Relaxed structures: Sn3Te4

In Sn3Te4 at 4.5 GPa, every Te atom was replaced by S or Se. Each began in the structure of Sn3Te4, and the atoms and the lattice relaxed at 4.5 GPa within its symmetry.

Sn3Te4 (C2/m), at 4.5 GPa, relaxed in PBEsol (VASP):
{"group": "C2/m", "cell": {"a": 15.867, "b": 4.003, "c": 7.042, "beta": 115.34}, "sites": [["Sn", "2a", 0, 0, 0], ["Sn", "4i", 0.2433, 0, 0.2242], ["Te", "4i", 0.1173, 0, 0.7645], ["Te", "4i", 0.1187, 0.5, 0.3168]]}

Sn3Te4 (C2/m), at 4.5 GPa, relaxed in TM (VASP):
{"group": "C2/m", "cell": {"a": 15.883, "b": 3.968, "c": 7.068, "beta": 115.54}, "sites": [["Sn", "2a", 0, 0, 0], ["Sn", "4i", 0.2434, 0, 0.2236], ["Te", "4i", 0.1172, 0, 0.768], ["Te", "4i", 0.1194, 0.5, 0.3166]]}

Sn3Se4 (C2/m), at 4.5 GPa, relaxed in PBEsol (VASP):
{"group": "C2/m", "cell": {"a": 15.186, "b": 3.847, "c": 6.653, "beta": 115.86}, "sites": [["Se", "4i", 0.1215, 0, 0.4592], ["Se", "4i", 0.1228, 0.5, 0.9523], ["Sn", "2a", 0, 0, 0], ["Sn", "4i", 0.2435, 0.5, 0.7311]]}

Sn3Se4 (C2/m), at 4.5 GPa, relaxed in TM (VASP):
{"group": "C2/m", "cell": {"a": 15.106, "b": 3.823, "c": 6.51, "beta": 113.12}, "sites": [["Se", "4i", 0.1106, 0.5, 0.2964], ["Se", "4i", 0.1281, 0, 0.7927], ["Sn", "2a", 0, 0, 0], ["Sn", "4i", 0.2493, 0, 0.2475]]}

Sn3Se4 (C2/m), at 4.5 GPa, relaxed in r2SCAN (VASP):
{"group": "C2/m", "cell": {"a": 15.005, "b": 3.947, "c": 6.739, "beta": 115.4}, "sites": [["Se", "4i", 0.1189, 0, 0.4568], ["Se", "4i", 0.1259, 0.5, 0.9715], ["Sn", "2a", 0, 0, 0], ["Sn", "4i", 0.2355, 0.5, 0.7217]]}
